Relaxed structures: Mg4LaZn

One point defect at a time was put into Mg4LaZn: Mg vacancy (next to 2 La, 8 Mg and 2 Zn); Zn vacancy; Mg-on-Zn antisite. The perfect cell has 24 atoms. Its lattice was held, and the atoms relaxed.

Mg4LaZn (Pmma), relaxed in r2SCAN:
{"group": "Pmma", "cell": {"a": 8.347, "b": 4.502, "c": 7.74}, "sites": [["La", "2e", 0.25, 0, 0.3849], ["Mg", "2a", 0, 0, 0], ["Mg", "2f", 0.25, 0.5, 0.0477], ["Mg", "4j", 0.0617, 0.5, 0.6978], ["Zn", "2e", 0.25, 0, 0.7864]]}

Mg4LaZn (Pmma), relaxed in PBEsol:
{"group": "Pmma", "cell": {"a": 8.32, "b": 4.449, "c": 7.668}, "sites": [["La", "2e", 0.25, 0, 0.3848], ["Mg", "2a", 0, 0, 0], ["Mg", "2f", 0.25, 0.5, 0.0502], ["Mg", "4j", 0.0606, 0.5, 0.6942], ["Zn", "2e", 0.25, 0, 0.7849]]}

A neutral Mg vacancy (next to 2 La, 8 Mg and 2 Zn) in Mg4LaZn (Pmma), 24-atom cell, relaxed in r2SCAN:
{"group": "Fmm2", "cell": {"a": 9.004, "b": 16.694, "c": 15.481}, "sites": [["La", "8b", 0.25, 0.25, 0.0677], ["La", "8d", 0.2493, 0, 0.1813], ["Mg", "4a", 0, 0, 0.8507], ["Mg", "8c", 0, 0.0919, 0.5249], ["Mg", "8c", 0, 0.0956, 0.027], ["Mg", "8c", 0, 0.1536, 0.7248], ["Mg", "8c", 0, 0.1627, 0.221], ["Mg", "8c", 0, 0.2451, 0.8986], ["Mg", "16e", 0.2347, 0.119, 0.373], ["Zn", "8b", 0.25, 0.25, 0.2723], ["Zn", "8d", 0.2426, 0, 0.9862]]}

A neutral Mg vacancy (next to 2 La, 8 Mg and 2 Zn) in Mg4LaZn (Pmma), 24-atom cell, relaxed in PBEsol:
{"group": "Fmm2", "cell": {"a": 8.898, "b": 16.639, "c": 15.336}, "sites": [["La", "8b", 0.25, 0.25, 0.0674], ["La", "8d", 0.247, 0, 0.1818], ["Mg", "4a", 0, 0, 0.8496], ["Mg", "8c", 0, 0.0923, 0.5282], ["Mg", "8c", 0, 0.0964, 0.0281], ["Mg", "8c", 0, 0.1528, 0.7232], ["Mg", "8c", 0, 0.1621, 0.2187], ["Mg", "8c", 0, 0.2437, 0.8995], ["Mg", "16e", 0.2287, 0.1175, 0.3721], ["Zn", "8b", 0.25, 0.25, 0.2721], ["Zn", "8d", 0.2425, 0, 0.9873]]}

A neutral Zn vacancy in Mg4LaZn (Pmma), 24-atom cell, relaxed in r2SCAN:
{"group": "Fmm2", "cell": {"a": 9.004, "b": 16.694, "c": 15.481}, "sites": [["La", "4a", 0, 0, 0.4303], ["La", "4a", 0, 0, 0.9118], ["La", "8c", 0, 0.2481, 0.8216], ["Mg", "8b", 0.25, 0.25, 0.1509], ["Mg", "8c", 0, 0.105, 0.6409], ["Mg", "8c", 0, 0.1299, 0.121], ["Mg", "8d", 0.2318, 0, 0.0921], ["Mg", "16e", 0.2397, 0.0961, 0.2741], ["Mg", "16e", 0.2442, 0.1556, 0.9746], ["Zn", "4a", 0, 0, 0.226], ["Zn", "8c", 0, 0.2355, 0.526]]}

A neutral Zn vacancy in Mg4LaZn (Pmma), 24-atom cell, relaxed in PBEsol:
{"group": "Fmm2", "cell": {"a": 8.898, "b": 16.639, "c": 15.336}, "sites": [["La", "4a", 0, 0, 0.4299], ["La", "4a", 0, 0, 0.913], ["La", "8c", 0, 0.2481, 0.8216], ["Mg", "8b", 0.25, 0.25, 0.1521], ["Mg", "8c", 0, 0.1055, 0.6409], ["Mg", "8c", 0, 0.13, 0.1215], ["Mg", "8d", 0.232, 0, 0.0907], ["Mg", "16e", 0.2405, 0.0963, 0.276], ["Mg", "16e", 0.2436, 0.1552, 0.9727], ["Zn", "4a", 0, 0, 0.2266], ["Zn", "8c", 0, 0.2358, 0.5251]]}

A neutral Mg-on-Zn antisite in Mg4LaZn (Pmma), 24-atom cell, relaxed in r2SCAN:
{"group": "Fmm2", "cell": {"a": 9.004, "b": 16.694, "c": 15.481}, "sites": [["La", "4a", 0, 0, 0.4325], ["La", "4a", 0, 0, 0.9421], ["La", "8c", 0, 0.2406, 0.8166], ["Mg", "4a", 0, 0, 0.7373], ["Mg", "8b", 0.25, 0.25, 0.1487], ["Mg", "8c", 0, 0.1279, 0.1262], ["Mg", "8c", 0, 0.1282, 0.6195], ["Mg", "8d", 0.2497, 0, 0.6013], ["Mg", "16e", 0.2345, 0.0976, 0.2782], ["Mg", "16e", 0.2466, 0.1564, 0.4732], ["Zn", "4a", 0, 0, 0.2272], ["Zn", "8c", 0, 0.2471, 0.0153]]}

A neutral Mg-on-Zn antisite in Mg4LaZn (Pmma), 24-atom cell, relaxed in PBEsol:
{"group": "Fmm2", "cell": {"a": 8.898, "b": 16.639, "c": 15.336}, "sites": [["La", "4a", 0, 0, 0.4322], ["La", "4a", 0, 0, 0.9427], ["La", "8c", 0, 0.2402, 0.8164], ["Mg", "4a", 0, 0, 0.7387], ["Mg", "8b", 0.25, 0.25, 0.1499], ["Mg", "8c", 0, 0.1277, 0.1259], ["Mg", "8c", 0, 0.1279, 0.6195], ["Mg", "8d", 0.2498, 0, 0.6002], ["Mg", "16e", 0.2334, 0.0983, 0.2798], ["Mg", "16e", 0.2465, 0.1557, 0.4716], ["Zn", "4a", 0, 0, 0.2276], ["Zn", "8c", 0, 0.2472, 0.0146]]}
